Relaxed structures: Co2PtNi3

Films of Co2PtNi3 with (0001) faces were cut to different thicknesses. Each has the bulk's composition, and bare surfaces. The in-plane lattice was held at the bulk's, and all atoms relaxed.

The (0001) surface of Co2PtNi3 (R-3m), 6.2 Å film, spin-polarized, relaxed in r2SCAN:
12
Lattice="5.0552 0 0 -2.5276 4.3779 0 0 0 17.1354" pbc="T T F"
Pt 0 0 6.469
Ni -1.261 2.19 6.57
Ni 1.261 2.19 6.57
Ni 0 4.375 6.57
Co 1.264 0.73 8.568
Co 3.791 0.73 8.568
Co 0 2.919 8.568
Co 2.528 2.919 8.568
Ni 0 1.462 10.565
Ni -1.261 3.647 10.565
Ni 1.261 3.647 10.565
Pt 2.528 1.459 10.667

The (0001) surface of Co2PtNi3 (R-3m), 6.2 Å film, spin-polarized, relaxed in PBEsol:
12
Lattice="5.0318 0 0 -2.5159 4.3577 0 0 0 17.1354" pbc="T T F"
Pt 0 0 6.506
Ni -1.254 2.181 6.6
Ni 1.254 2.181 6.6
Ni 0 4.354 6.6
Co 1.258 0.726 8.568
Co 3.774 0.726 8.568
Co 0 2.905 8.568
Co 2.516 2.905 8.568
Ni 0 1.457 10.535
Ni -1.254 3.629 10.535
Ni 1.254 3.629 10.535
Pt 2.516 1.453 10.63

The (0001) surface of Co2PtNi3 (R-3m), 12.4 Å film, spin-polarized, relaxed in r2SCAN:
24
Lattice="5.0552 0 0 -2.5276 4.3779 0 0 0 23.3141" pbc="T T F"
Pt 0 0 6.43
Ni -1.26 2.191 6.53
Ni 1.26 2.191 6.53
Ni 0 4.374 6.53
Co 1.266 0.731 8.523
Co 3.789 0.731 8.523
Co 0 2.919 8.533
Co 2.528 2.916 8.523
Ni 0 1.439 10.558
Pt 2.528 1.459 10.63
Ni -1.281 3.658 10.558
Ni 1.281 3.658 10.558
Pt 0 2.919 12.684
Ni 1.246 0.72 12.756
Ni 3.809 0.72 12.756
Ni 2.528 2.939 12.756
Co 0 1.462 14.791
Co 2.528 1.459 14.781
Co -1.262 3.647 14.791
Co 1.262 3.647 14.791
Ni 2.528 0.004 16.785
Ni 1.267 2.187 16.785
Ni 3.788 2.187 16.785
Pt 0 0 16.885

The (0001) surface of Co2PtNi3 (R-3m), 12.4 Å film, spin-polarized, relaxed in PBEsol:
24
Lattice="5.0318 0 0 -2.5159 4.3577 0 0 0 23.3141" pbc="T T F"
Pt 0 0 6.5
Ni -1.254 2.181 6.603
Ni 1.254 2.181 6.603
Ni 0 4.353 6.603
Co 1.259 0.727 8.567
Co 3.773 0.727 8.567
Co 0 2.905 8.572
Co 2.516 2.904 8.567
Ni 0 1.433 10.57
Pt 2.516 1.453 10.633
Ni -1.275 3.641 10.57
Ni 1.275 3.641 10.57
Ni 1.241 0.716 12.744
Ni 3.791 0.716 12.744
Pt 0 2.905 12.681
Ni 2.516 2.925 12.744
Co 0 1.454 14.747
Co 2.516 1.453 14.742
Co -1.257 3.631 14.747
Co 1.257 3.631 14.747
Ni 2.516 0.004 16.711
Ni 1.262 2.177 16.711
Ni 3.77 2.177 16.711
Pt 0 0 16.814

The (0001) surface of Co2PtNi3 (R-3m), 18.5 Å film, spin-polarized, relaxed in r2SCAN:
36
Lattice="5.0552 0 0 -2.5276 4.3779 0 0 0 29.4927" pbc="T T F"
Pt 0 0 6.399
Ni -1.26 2.191 6.5
Ni 1.26 2.191 6.5
Ni 0 4.373 6.5
Co 1.266 0.731 8.49
Co 3.789 0.731 8.49
Co 0 2.919 8.5
Co 2.528 2.916 8.49
Ni 0 1.439 10.524
Ni -1.281 3.658 10.524
Ni 1.281 3.658 10.524
Pt 2.528 1.459 10.593
Pt 0 2.919 12.648
Ni 1.248 0.721 12.72
Ni 3.807 0.721 12.72
Ni 2.528 2.936 12.72
Co 0 1.459 14.746
Co 2.528 1.459 14.746
Co -1.264 3.648 14.746
Co 1.264 3.648 14.746
Pt 0 0 16.845
Ni -1.248 2.198 16.773
Ni 1.248 2.198 16.773
Ni 0 4.36 16.773
Pt 2.528 1.459 18.899
Ni 0 1.479 18.968
Ni -1.246 3.638 18.968
Ni 1.246 3.638 18.968
Co 0 0 20.993
Co 2.528 0.002 21.002
Co 1.266 2.188 21.002
Co 3.789 2.188 21.002
Ni 1.26 0.727 22.993
Ni 3.796 0.727 22.993
Ni 2.528 2.924 22.993
Pt 0 2.919 23.094

The (0001) surface of Co2PtNi3 (R-3m), 18.5 Å film, spin-polarized, relaxed in PBEsol:
36
Lattice="5.0318 0 0 -2.5159 4.3577 0 0 0 29.4927" pbc="T T F"
Pt 0 0 6.5
Ni -1.254 2.181 6.602
Ni 1.254 2.181 6.602
Ni 0 4.353 6.602
Co 1.258 0.726 8.569
Co 3.774 0.726 8.569
Co 0 2.905 8.573
Co 2.516 2.905 8.569
Ni 0 1.434 10.569
Pt 2.516 1.453 10.633
Ni -1.274 3.641 10.569
Ni 1.274 3.641 10.569
Ni 1.242 0.717 12.745
Ni 3.79 0.717 12.745
Pt 0 2.905 12.68
Ni 2.516 2.924 12.745
Co 0 1.453 14.746
Co 2.516 1.453 14.746
Co -1.258 3.631 14.746
Co 1.258 3.631 14.746
Ni -1.242 2.188 16.747
Ni 1.242 2.188 16.747
Ni 0 4.339 16.747
Pt 0 0 16.813
Ni 0 1.472 18.923
Pt 2.516 1.453 18.859
Ni -1.241 3.622 18.923
Ni 1.241 3.622 18.923
Co 0 0 20.92
Co 2.516 0 20.924
Co -1.258 2.179 20.924
Co 1.258 2.179 20.924
Ni 1.254 0.724 22.89
Ni 3.777 0.724 22.89
Ni 2.516 2.909 22.89
Pt 0 2.905 22.992
